Relaxed structures: BiSb3SeTe5

One point defect at a time was put into BiSb3SeTe5: Sb vacancy (site 3 of 3); Sb interstitial; Li interstitial. The perfect cell has 30 atoms. Its lattice was held, and the atoms relaxed.

BiSb3SeTe5 (Cm), relaxed in PBE+D3(BJ):
{"group": "Cm", "cell": {"a": 7.382, "b": 4.262, "c": 19.883, "beta": 97.11}, "sites": [["Bi", "2a", 0.2027, 0, 0.6063], ["Sb", "2a", 0.1976, 0.5, 0.0938], ["Sb", "2a", 0.2976, 0, 0.8943], ["Sb", "2a", 0.3005, 0.5, 0.4005], ["Se", "2a", 0.1064, 0.5, 0.8215], ["Te", "2a", 0.1043, 0, 0.3136], ["Te", "2a", 0.3939, 0, 0.1811], ["Te", "2a", 0.3998, 0.5, 0.6968], ["Te", "2a", 0.4973, 0.5, 0.9931], ["Te", "2a", 0.4998, 0, 0.4992]]}

A neutral Sb vacancy (site 3 of 3) in BiSb3SeTe5 (Cm), 30-atom cell, relaxed in PBE+D3(BJ):
29
Lattice="0 -7.382 0 -6.393 -3.691 0 2.131 -1.2303 -19.73" pbc="T T T"
Te -2.131 -8.566 -19.602
Te -4.259 -4.923 -19.597
Te -0.04 -4.945 -19.602
Sb -4.313 -7.397 -17.742
Sb 0.02 -7.393 -17.736
Sb -2.143 -3.639 -17.742
Se -4.245 -9.824 -16.212
Se -2.178 -6.125 -16.22
Se -0.007 -2.485 -16.212
Te -2.11 -8.61 -13.807
Te -4.245 -4.931 -13.813
Te 0.009 -4.94 -13.807
Bi -4.254 -7.388 -12.005
Bi 0.008 -7.386 -11.993
Bi -2.121 -3.695 -12.005
Te -4.255 -9.841 -9.798
Te -2.108 -6.165 -9.808
Te 0.002 -2.467 -9.798
Sb -2.125 -8.612 -7.833
Sb -4.257 -4.924 -7.785
Sb 0.002 -4.927 -7.833
Te -4.263 -7.385 -6.073
Te 0.01 -7.388 -6.072
Te -2.128 -3.689 -6.073
Te -2.134 -6.15 -3.569
Te -4.27 -9.882 -3.504
Te 0.03 -2.434 -3.504
Sb -2.142 -8.596 -1.973
Sb -0.019 -4.92 -1.973

A neutral Sb interstitial in BiSb3SeTe5 (Cm), 30-atom cell, relaxed in PBE+D3(BJ):
31
Lattice="0 -7.382 0 -6.393 -3.691 0 2.131 -1.2303 -19.73" pbc="T T T"
Te -2.245 -8.502 -19.395
Te -0.158 -4.889 -19.395
Te 1.98 -8.532 -19.328
Sb -4.354 -7.333 -17.478
Sb -0.07 -7.348 -17.465
Sb -2.225 -3.647 -17.478
Se -4.347 -9.774 -16.063
Se -2.248 -6.091 -16.075
Se -0.108 -2.432 -16.063
Te -2.124 -8.605 -13.881
Te -4.271 -4.923 -13.878
Te -0.009 -4.941 -13.881
Bi -4.251 -7.398 -12.125
Bi 0.02 -7.401 -12.101
Bi -2.118 -3.703 -12.125
Te -2.09 -6.183 -10.07
Te -4.214 -9.867 -10.023
Te 0.039 -2.501 -10.023
Sb -2.04 -8.631 -8.163
Sb -4.18 -4.976 -8.174
Sb 0.056 -5.001 -8.163
Te 0.116 -7.456 -6.466
Te -4.232 -7.498 -6.423
Te -2.021 -3.67 -6.423
Sb -3.72 -5.241 -4.371
Te -1.394 -6.584 -3.592
Te -4.351 -9.62 -3.275
Te -0.243 -2.505 -3.275
Sb -4.478 -4.804 -1.596
Sb -2.264 -8.576 -1.522
Sb -0.104 -4.835 -1.522

A neutral Li interstitial in BiSb3SeTe5 (Cm), 30-atom cell, relaxed in PBE+D3(BJ):
31
Lattice="0 -7.382 0 -6.393 -3.691 0 2.131 -1.2303 -19.73" pbc="T T T"
Te -2.126 -8.62 -19.543
Te -4.261 -4.922 -19.543
Te 0.009 -4.922 -19.543
Sb -4.251 -7.388 -17.595
Sb 0.009 -7.387 -17.596
Sb -2.12 -3.698 -17.595
Se -4.257 -9.844 -16.186
Se -2.127 -6.154 -16.182
Se 0.004 -2.464 -16.186
Te -2.14 -8.607 -13.802
Te -4.271 -4.916 -13.806
Te -0.009 -4.916 -13.802
Bi -4.27 -7.376 -12.032
Bi -0.006 -7.379 -12.032
Bi -2.14 -3.687 -12.032
Te -4.266 -9.834 -9.904
Te -2.129 -6.153 -9.902
Te -0.009 -2.462 -9.904
Sb -2.134 -8.61 -7.994
Sb -4.265 -4.92 -8.049
Sb -0.004 -4.921 -7.994
Te -4.265 -7.418 -6.256
Te -0.032 -7.363 -6.255
Te -2.102 -3.671 -6.256
Li -4.26 -4.922 -4.869
Te -4.259 -9.805 -3.474
Te -2.095 -6.173 -3.476
Te -0.031 -2.482 -3.474
Sb -2.128 -8.613 -1.731
Sb -4.259 -4.923 -1.681
Sb 0.002 -4.924 -1.731
